Crystal record: SrYAuS3 (C2/m)

This crystal was derived from SrYAuSe3 (P21/m) by replacing Se by S, then relaxing it anew from a structure of space group C2/m.

How was it computed?
Structure relaxed by PBEsol in the program VASP. Also run on that structure: the hybrid HSE06 (Quantum ESPRESSO).

Computing times, on virtual CPUs of a shared Intel Xeon server
Method | k-points | One run
PBEsol (VASP) | 6×3×6 | not given
r2SCAN (VASP) | 6×3×6 | not given
HSE06 (Quantum ESPRESSO) | 4×2×4 | 42 min on 16 CPUs
revM11 (VASP) | 4×2×4 | not given
One run is the wall time to compute the 12-atom cell from scratch, at fixed geometry with those k-points, plus any analysis of its bands, orbitals and charges, which differs between methods.

A machine-learned potential finds that this structure, once disturbed, distorts and gains at least 79 meV per atom. The formation energy's elemental references include the S8 molecule.

Where are the atoms?
data_SrYAuS3
_symmetry_space_group_name_H-M 'C2/m'
_symmetry_Int_Tables_number 12
_cell_length_a 17.375
_cell_length_b 3.899
_cell_length_c 8.075
_cell_angle_alpha 90
_cell_angle_beta 101.92
_cell_angle_gamma 90
loop_
_atom_site_label
_atom_site_fract_x
_atom_site_fract_y
_atom_site_fract_z
S1 0 0 0
S2 0 0.5 0.5
S3 0.3151 0 0.6662
S4 0.3253 0 0.1374
Sr1 0.1298 0 0.5781
Y1 0.1641 0 0.0906
Au1 0.5416 0 0.2188

What does the calculation predict?
Property | Method and value
Band gap (eV) | PBEsol gives 0.03, HSE06 gives 0.85
Formation energy (eV/atom) | PBEsol gives −1.582
Volume per atom (Å³) | PBEsol gives 22.30
Bulk modulus (GPa) | PBEsol gives 67

The PBEsol gap is so narrow that the bands may be crossed or inverted. revM11 typically makes a semiconductor's gap 4.3 eV too wide. The hybrid revM11 in the program VASP disagrees on the band gap, giving 5.82 eV.

What is known of its stability?
At 0 K, PBEsol finds it unstable, with imaginary vibration at the zone centre (down to 100i cm⁻¹). In PBEsol another structure, of space group Cmcm, lies 34 meV/atom lower.